Al11InSb12 (Cm)

This crystal was built from InSb (Cmcm) by replacing 91.7% of the In by Al in an ordered pattern.

We optimised the atoms and lattice with plane-wave PBEsol in our DFT code, keeping the symmetry. For comparison we relaxed it with the hybrid HSE06 (our DFT code) and the machine-learned potential PET-OMAD-S.

Computing times, on virtual CPUs of a shared AMD EPYC server
Method | k-points | One run
PBEsol (our DFT code) | 5×5×5 | 3.3 min on 2 CPUs
r2SCAN (VASP) | 5×5×5 | not given
HSE06 (our DFT code) | 5×5×5 | 2 min on 16 CPUs
PET-OMAD-S | n/a | under 1 s on 1 CPU
One run is the wall time to compute the 24-atom cell from scratch, at fixed geometry with those k-points, plus any analysis of its bands, orbitals and charges, which differs between methods.

HSE06 tends to make a metal's bands too wide and its moments too large, so a GGA is often nearer to measurement. The density of states is a broadened average over interpolated bands, and can be 20% or more from the value at the Fermi level itself.

The crystal is monoclinic (Cm). Its primitive cell in POSCAR format:
Al11InSb12
1.0
5.6955 0 0
0 -5.8602 -0.1072
-2.8478 2.6603 -16.4475
Al In Sb
11 1 12
Direct
0.1248 0.0933 0.2496
0.6262 0.5953 0.2523
0.3745 0.4003 0.7489
0.875 0.9022 0.75
0.2056 0.844 0.4111
0.707 0.3409 0.414
0.7916 0.1689 0.5833
0.4622 0.8345 0.9243
0.9579 0.3256 0.9158
0.0404 0.6647 0.0808
0.541 0.1637 0.0821
0.2957 0.6559 0.5913
0.124 0.6086 0.2479
0.6247 0.1104 0.2493
0.3802 0.9023 0.7604
0.8744 0.3903 0.7489
0.4597 0.3332 0.9193
0.9604 0.8285 0.9208
0.0405 0.1678 0.0811
0.5417 0.6637 0.0835
0.2073 0.3472 0.4146
0.709 0.8463 0.418
0.2869 0.1487 0.5738
0.7895 0.664 0.5789

Method | Formation energy (eV/atom) | Volume per atom (Å³) | Bulk modulus (GPa) | Density of states within 0.4 eV of E_F (states/eV per atom)
PBEsol | 0.027 | 22.94 | n/a | 0.31
HSE06 | 0.023 | 23.28 | n/a | 0.26
PET-OMAD-S | 0.043 | 22.99 | 56 | n/a

It has no band gap in PBEsol. It has none in HSE06 either.

At 0 K, PET-OMAD-S finds no imaginary vibration at the zone centre. In PBEsol it is unstable against its elements.